Relaxed structures: Y3VPd12

One point defect at a time was put into Y3VPd12: Pd vacancy (site 1 of 5); B interstitial. The perfect cell has 32 atoms. Its lattice was held, and the atoms relaxed.

Y3VPd12 (P4/mmm), relaxed in r2SCAN:
{"group": "P4/mmm", "cell": {"a": 4.038, "c": 16.109}, "sites": [["Pd", "1c", 0.5, 0.5, 0], ["Pd", "1d", 0.5, 0.5, 0.5], ["Pd", "2h", 0.5, 0.5, 0.2597], ["Pd", "4i", 0, 0.5, 0.1293], ["Pd", "4i", 0, 0.5, 0.39], ["V", "1b", 0, 0, 0.5], ["Y", "1a", 0, 0, 0], ["Y", "2g", 0, 0, 0.2551]]}

Y3VPd12 (P4/mmm), relaxed in PBEsol:
{"group": "P4/mmm", "cell": {"a": 4.001, "c": 15.99}, "sites": [["Pd", "1c", 0.5, 0.5, 0], ["Pd", "1d", 0.5, 0.5, 0.5], ["Pd", "2h", 0.5, 0.5, 0.2594], ["Pd", "4i", 0, 0.5, 0.1292], ["Pd", "4i", 0, 0.5, 0.3893], ["V", "1b", 0, 0, 0.5], ["Y", "1a", 0, 0, 0], ["Y", "2g", 0, 0, 0.2547]]}

A neutral Pd vacancy (site 1 of 5) in Y3VPd12 (P4/mmm), 32-atom cell, relaxed in r2SCAN:
{"group": "I4/mmm", "cell": {"a": 5.711, "c": 32.218}, "sites": [["Pd", "2b", 0, 0, 0.5], ["Pd", "4e", 0, 0, 0.1289], ["Pd", "4e", 0, 0, 0.25], ["Pd", "4e", 0, 0, 0.3701], ["Pd", "16m", 0.2492, 0.2492, 0.0642], ["Pd", "16m", 0.2499, 0.2499, 0.1948], ["V", "4d", 0, 0.5, 0.25], ["Y", "4c", 0, 0.5, 0], ["Y", "8g", 0, 0.5, 0.1275]]}

A neutral Pd vacancy (site 1 of 5) in Y3VPd12 (P4/mmm), 32-atom cell, relaxed in PBEsol:
{"group": "I4/mmm", "cell": {"a": 5.659, "c": 31.979}, "sites": [["Pd", "2b", 0, 0, 0.5], ["Pd", "4e", 0, 0, 0.1289], ["Pd", "4e", 0, 0, 0.25], ["Pd", "4e", 0, 0, 0.3702], ["Pd", "16m", 0.2494, 0.2494, 0.0642], ["Pd", "16m", 0.2499, 0.2499, 0.1945], ["V", "4d", 0, 0.5, 0.25], ["Y", "4c", 0, 0.5, 0], ["Y", "8g", 0, 0.5, 0.1274]]}

A neutral B interstitial in Y3VPd12 (P4/mmm), 32-atom cell, spin-polarized, relaxed in r2SCAN:
{"group": "I4mm", "cell": {"a": 5.711, "c": 32.218}, "sites": [["B", "2a", 0, 0, 0.0642], ["Pd", "2a", 0, 0, 0.1308], ["Pd", "2a", 0, 0, 0.2501], ["Pd", "2a", 0, 0, 0.3712], ["Pd", "2a", 0, 0, 0.4993], ["Pd", "2a", 0, 0, 0.6294], ["Pd", "2a", 0, 0, 0.7503], ["Pd", "2a", 0, 0, 0.8712], ["Pd", "2a", 0, 0, 0.9979], ["Pd", "8c", 0.242, 0.242, 0.5643], ["Pd", "8c", 0.2494, 0.2494, 0.694], ["Pd", "8c", 0.2495, 0.2495, 0.4351], ["Pd", "8c", 0.2499, 0.2499, 0.3064], ["V", "4b", 0, 0.5, 0.2513], ["Y", "4b", 0, 0.5, 0.1309], ["Y", "4b", 0, 0.5, 0.3714], ["Y", "4b", 0, 0.5, 0.4971]]}

A neutral B interstitial in Y3VPd12 (P4/mmm), 32-atom cell, spin-polarized, relaxed in PBEsol:
{"group": "I4mm", "cell": {"a": 5.659, "c": 31.979}, "sites": [["B", "2a", 0, 0, 0.064], ["Pd", "2a", 0, 0, 0.1313], ["Pd", "2a", 0, 0, 0.2501], ["Pd", "2a", 0, 0, 0.3706], ["Pd", "2a", 0, 0, 0.4991], ["Pd", "2a", 0, 0, 0.6301], ["Pd", "2a", 0, 0, 0.7503], ["Pd", "2a", 0, 0, 0.8706], ["Pd", "2a", 0, 0, 0.9977], ["Pd", "8c", 0.2415, 0.2415, 0.5644], ["Pd", "8c", 0.2495, 0.2495, 0.4349], ["Pd", "8c", 0.2495, 0.2495, 0.6947], ["Pd", "8c", 0.2499, 0.2499, 0.3057], ["V", "4b", 0, 0.5, 0.2516], ["Y", "4b", 0, 0.5, 0.1305], ["Y", "4b", 0, 0.5, 0.3718], ["Y", "4b", 0, 0.5, 0.4971]]}
